Relaxed structures: Y5HfP6

Films of Y5HfP6 with (010) faces were cut to different thicknesses. Each has the bulk's composition, and bare surfaces. Indices refer to the conventional cell of the ordered crystal (C2/m). On the cubic axes of the simpler crystal in which Y and Hf aren't told apart, (010) is of the type {110}. The in-plane lattice was held at the bulk's, and all atoms relaxed.

Y5HfP6 (C2/m), relaxed in PBEsol:
{"group": "C2/m", "cell": {"a": 6.762, "b": 11.711, "c": 6.764, "beta": 109.52}, "sites": [["Hf", "2d", 0, 0.5, 0.5], ["P", "4i", 0.2399, 0.5, 0.2557], ["P", "8j", 0.2416, 0.3389, 0.7421], ["Y", "2a", 0, 0, 0], ["Y", "4g", 0, 0.3305, 0], ["Y", "4h", 0, 0.1658, 0.5]]}

The (010) surface of Y5HfP6 (C2/m), 5.9 Å film, relaxed in r2SCAN:
12
Lattice="6.8506 -0.0001 0 -2.2882 6.4571 0 0 0 16.9701" pbc="T T F"
P 4.504 1.526 6.537
P 0.059 4.931 6.537
Y 0 0 6.635
Y 2.281 3.228 6.635
Hf 3.425 0 8.485
P 1.208 1.566 8.485
Y -1.144 3.229 8.485
P 3.354 4.891 8.485
Y 0 0 10.335
Y 2.281 3.228 10.335
P 4.504 1.526 10.434
P 0.059 4.931 10.434

The (010) surface of Y5HfP6 (C2/m), 5.9 Å film, relaxed in PBEsol:
12
Lattice="6.7638 0 0 -2.259 6.3737 0 0 0 16.9701" pbc="T T F"
P 4.444 1.502 6.543
P 0.061 4.871 6.543
Y 0 0 6.649
Y 2.252 3.187 6.649
Hf 3.382 0 8.485
P 1.188 1.55 8.485
Y -1.13 3.187 8.485
P 3.317 4.824 8.485
Y 0 0 10.321
Y 2.252 3.187 10.321
P 4.444 1.502 10.427
P 0.061 4.871 10.427

The (010) surface of Y5HfP6 (C2/m), 11.7 Å film, relaxed in r2SCAN:
24
Lattice="6.8506 -0.0001 0 -2.2882 6.4571 0 0 0 22.8255" pbc="T T F"
P 4.504 1.527 6.484
P 0.059 4.93 6.484
Y 0 0 6.667
Y 2.281 3.228 6.671
Hf 3.425 0 8.345
Y -1.144 3.229 8.37
P 1.21 1.559 8.457
P 3.352 4.897 8.457
P 4.539 1.569 10.336
P 0.024 4.888 10.336
Y 0 0 10.518
Y 2.281 3.228 10.491
Y 3.425 0 12.334
Y -1.144 3.229 12.308
P 1.168 1.659 12.489
P 3.394 4.798 12.489
P 4.496 1.669 14.368
P 0.066 4.788 14.368
Y 0 0 14.455
Hf 2.281 3.228 14.48
Y 3.425 0 16.154
Y -1.144 3.229 16.158
P 1.203 1.702 16.341
P 3.36 4.755 16.341

The (010) surface of Y5HfP6 (C2/m), 11.7 Å film, relaxed in PBEsol:
24
Lattice="6.7638 0 0 -2.259 6.3737 0 0 0 22.8255" pbc="T T F"
P 4.445 1.504 6.529
P 0.06 4.87 6.529
Y 0 0 6.718
Y 2.252 3.187 6.723
Hf 3.382 0 8.408
Y -1.13 3.187 8.41
P 1.189 1.543 8.504
P 3.316 4.831 8.504
P 4.481 1.551 10.346
P 0.024 4.823 10.346
Y 0 0 10.527
Y 2.252 3.187 10.497
Y 3.382 0 12.328
Y -1.13 3.187 12.299
P 1.153 1.636 12.48
P 3.352 4.738 12.48
P 4.446 1.644 14.321
P 0.059 4.73 14.321
Y 0 0 14.416
Hf 2.252 3.187 14.418
Y 3.382 0 16.103
Y -1.13 3.187 16.107
P 1.19 1.683 16.296
P 3.315 4.69 16.296

The (010) surface of Y5HfP6 (C2/m), 17.6 Å film, relaxed in r2SCAN:
36
Lattice="6.8506 -0.0001 0 -2.2882 6.4571 0 0 0 28.681" pbc="T T F"
P 4.506 1.528 6.456
P 0.057 4.929 6.456
Y 0 0 6.625
Y 2.281 3.228 6.628
Hf 3.425 0 8.316
Y -1.144 3.229 8.347
P 1.21 1.559 8.419
P 3.353 4.897 8.419
P 4.535 1.564 10.31
P 0.027 4.893 10.31
Y 2.281 3.228 10.445
Y 0 0 10.481
Y -1.144 3.229 12.334
Y 3.425 0 12.364
P 1.172 1.665 12.439
P 3.39 4.792 12.439
Y 0 0 14.34
P 4.494 1.681 14.34
Hf 2.281 3.228 14.34
P 0.069 4.776 14.34
P 1.172 1.665 16.242
P 3.39 4.792 16.242
Y 3.425 0 16.317
Y -1.144 3.229 16.347
Y 0 0 18.2
Y 2.281 3.228 18.236
P 4.535 1.564 18.371
P 0.027 4.893 18.371
P 1.21 1.559 20.262
Y -1.144 3.229 20.334
P 3.353 4.897 20.262
Hf 3.425 0 20.365
Y 0 0 22.056
Y 2.281 3.228 22.053
P 4.506 1.528 22.225
P 0.057 4.929 22.225

The (010) surface of Y5HfP6 (C2/m), 17.6 Å film, relaxed in PBEsol:
36
Lattice="6.7638 0 0 -2.259 6.3737 0 0 0 28.681" pbc="T T F"
P 4.446 1.504 6.54
P 0.058 4.869 6.54
Y 0 0 6.711
Y 2.252 3.187 6.715
Hf 3.382 0 8.417
Y -1.13 3.187 8.424
P 1.188 1.543 8.5
P 3.317 4.831 8.5
P 4.477 1.546 10.361
P 0.028 4.828 10.361
Y 0 0 10.528
Y 2.252 3.187 10.489
Y 3.382 0 12.392
Y -1.13 3.187 12.357
P 1.157 1.642 12.46
P 3.348 4.732 12.46
Y 0 0 14.34
P 4.444 1.656 14.34
Hf 2.252 3.187 14.34
P 0.06 4.718 14.34
P 1.157 1.642 16.221
P 3.348 4.732 16.221
Y 3.382 0 16.289
Y -1.13 3.187 16.324
Y 0 0 18.153
Y 2.252 3.187 18.192
P 4.477 1.546 18.32
P 0.028 4.828 18.32
P 1.188 1.543 20.181
P 3.317 4.831 20.181
Hf 3.382 0 20.264
Y -1.13 3.187 20.257
Y 0 0 21.97
Y 2.252 3.187 21.966
P 4.446 1.504 22.141
P 0.058 4.869 22.141
